Relaxed structures: Sr2TiNbO6

In Sr2TiNbO6, every Sr atom was replaced by Ca, Ba or Pb. Each began in the structure of Sr2TiNbO6, and the atoms and the lattice relaxed within its symmetry.

Ca2TiNbO6 (P4/mmm), held on the lattice of Sr2TiNbO6, relaxed in PBE (Quantum ESPRESSO):
{"group": "P4/mmm", "cell": {"a": 4.007, "c": 8.004}, "sites": [["Ca", "2g", 0, 0, 0.2231], ["Nb", "1d", 0.5, 0.5, 0.5], ["O", "2e", 0, 0.5, 0.5], ["O", "2f", 0, 0.5, 0], ["O", "2h", 0.5, 0.5, 0.2477], ["Ti", "1c", 0.5, 0.5, 0]]}
